Relaxed structures: LiCoF4

A uniaxial stress strained LiCoF4 along [010]. Positive strain is tensile. The atoms and the rest of the lattice relaxed, so that the only stress is the imposed one.

LiCoF4 (P21/c), spin-polarized, relaxed in PBE (VASP):
{"group": "P2_1/c", "cell": {"a": 5.517, "b": 4.736, "c": 5.653, "beta": 114.85}, "sites": [["Co", "2a", 0, 0, 0], ["F", "4e", 0.1453, 0.21, 0.3375], ["F", "4e", 0.3244, 0.6823, 0.6313], ["Li", "2d", 0.5, 0, 0.5]]}

LiCoF4 (P21/c), -2% uniaxial strain along [010], spin-polarized, relaxed in PBE (VASP):
{"group": "P2_1/c", "cell": {"a": 5.557, "b": 4.641, "c": 5.706, "beta": 115.27}, "sites": [["Co", "2a", 0, 0, 0], ["F", "4e", 0.1485, 0.2163, 0.3342], ["F", "4e", 0.3212, 0.6902, 0.6341], ["Li", "2d", 0.5, 0, 0.5]]}

LiCoF4 (P21/c), -1% uniaxial strain along [010], spin-polarized, relaxed in PBE (VASP):
{"group": "P2_1/c", "cell": {"a": 5.537, "b": 4.689, "c": 5.68, "beta": 115.07}, "sites": [["Co", "2a", 0, 0, 0], ["F", "4e", 0.147, 0.2132, 0.3358], ["F", "4e", 0.3227, 0.6863, 0.6327], ["Li", "2d", 0.5, 0, 0.5]]}

LiCoF4 (P21/c), +1% uniaxial strain along [010], spin-polarized, relaxed in PBE (VASP):
{"group": "P2_1/c", "cell": {"a": 5.499, "b": 4.783, "c": 5.627, "beta": 114.68}, "sites": [["Co", "2a", 0, 0, 0], ["F", "4e", 0.1441, 0.2079, 0.3387], ["F", "4e", 0.3257, 0.6789, 0.6305], ["Li", "2d", 0.5, 0, 0.5]]}

LiCoF4 (P21/c), +2% uniaxial strain along [010], spin-polarized, relaxed in PBE (VASP):
{"group": "P2_1/c", "cell": {"a": 5.479, "b": 4.831, "c": 5.599, "beta": 114.45}, "sites": [["Co", "2a", 0, 0, 0], ["F", "4e", 0.1424, 0.205, 0.3405], ["F", "4e", 0.3273, 0.675, 0.6292], ["Li", "2d", 0.5, 0, 0.5]]}

LiCoF4 (P21/c), +2% uniaxial strain along [010], other dimensions held, spin-polarized, relaxed in PBE (VASP):
{"group": "P2_1/c", "cell": {"a": 5.517, "b": 4.831, "c": 5.653, "beta": 114.86}, "sites": [["Co", "2a", 0, 0, 0], ["F", "4e", 0.1418, 0.207, 0.3386], ["F", "4e", 0.326, 0.675, 0.631], ["Li", "2d", 0.5, 0, 0.5]]}
